Magnetic moments of Eu2SrCl6 (P42/mnm)

The starting structure is that of BaSr2I6 (P42/mnm), with Sr replaced by Eu, Ba replaced by Sr, and I replaced by Cl.

VASP relaxed the atoms and the lattice in PBE+U, with PBE PAW potentials (Cl, Sr_sv, Eu), a 520 eV cutoff, Gaussian smearing of 0.05 eV, U = 6 eV on Eu f and 4×4×2 k-points along the computed cell's own vectors. The spins are collinear and spin–orbit coupling is left out, so no moment has an orbital part. An atom's moment is the part within a sphere round it, so the atoms' moments needn't add up to the cell's. In a test, a search of spin orders like the one below ended with antiparallel spins for three in four known antiferromagnets, and with parallel ones for seven in eight ferromagnets.

Computing times, on virtual CPUs of a shared Intel Xeon server
Method | k-points | Work | Runs | Total CPU time
PBE+U (VASP) | 4×4×2 | 1 cell of 18 atoms, relaxed | 5 | 12 h
A total includes any relaxation, mostly from another method's geometry, and further runs for band edges, spin states, other properties or references, whose cells and meshes can differ.

The PBE+U formation energy is against the pure elements, each relaxed by the same method. It includes the fitted corrections of Wang et al. (2021) that the Materials Project uses: −0.614 eV for each Cl. In a test on known compounds, such values lay typically 0.05 eV per atom from measured enthalpies, and over 0.18 in one case of ten. It doesn't show whether the crystal is stable against other compounds.

Property | Method and value
Net spin moment of the 18-atom cell | PBE+U gives 28.00 μB
Formation energy | PBE+U gives −2.870 eV/atom
Volume | PBE+U gives 34.17 Å³ per atom

In PBE+U the state given has parallel spins, and a gap at the computed k-points. Its spins started with sizes of 7 μB on Eu. The crystal was first relaxed from a start with parallel spins, and two other patterns of signs were then tried at that geometry. The first state is the one given. The nearest other had antiparallel spins that cancel, and lay within 1 meV per atom of Eu of it, above or below. So small a difference leaves the true order open. The relaxation kept the symmetry of the atoms and their starting spins. Any distortions of under 0.02 Å were then averaged out.

The crystal is tetragonal (P42/mnm). Its 18-atom cell in fractional coordinates:
a, b, c = 6.761, 6.761, 13.455 Å; α, β, γ = 90°, 90°, 90°
Cl 0.1953 0.8047 0.167
Cl 0.1953 0.8047 0.833
Cl 0.1946 0.8054 0.5
Cl 0.3054 0.3054 0
Cl 0.3047 0.3047 0.333
Cl 0.3047 0.3047 0.667
Cl 0.6953 0.6953 0.333
Cl 0.6953 0.6953 0.667
Cl 0.6946 0.6946 0
Cl 0.8054 0.1946 0.5
Cl 0.8047 0.1953 0.167
Cl 0.8047 0.1953 0.833
Sr 0 0 0
Sr 0.5 0.5 0.5
Eu 0 0 0.3333
Eu 0 0 0.6667
Eu 0.5 0.5 0.1667
Eu 0.5 0.5 0.8333

Spin moments in μB, in the same order of atoms:
PBE+U: −0.02 −0.02 −0.02 −0.02 −0.02 −0.02 −0.02 −0.02 −0.02 −0.02 −0.02 −0.02 0.00 0.00 6.74 6.74 6.74 6.74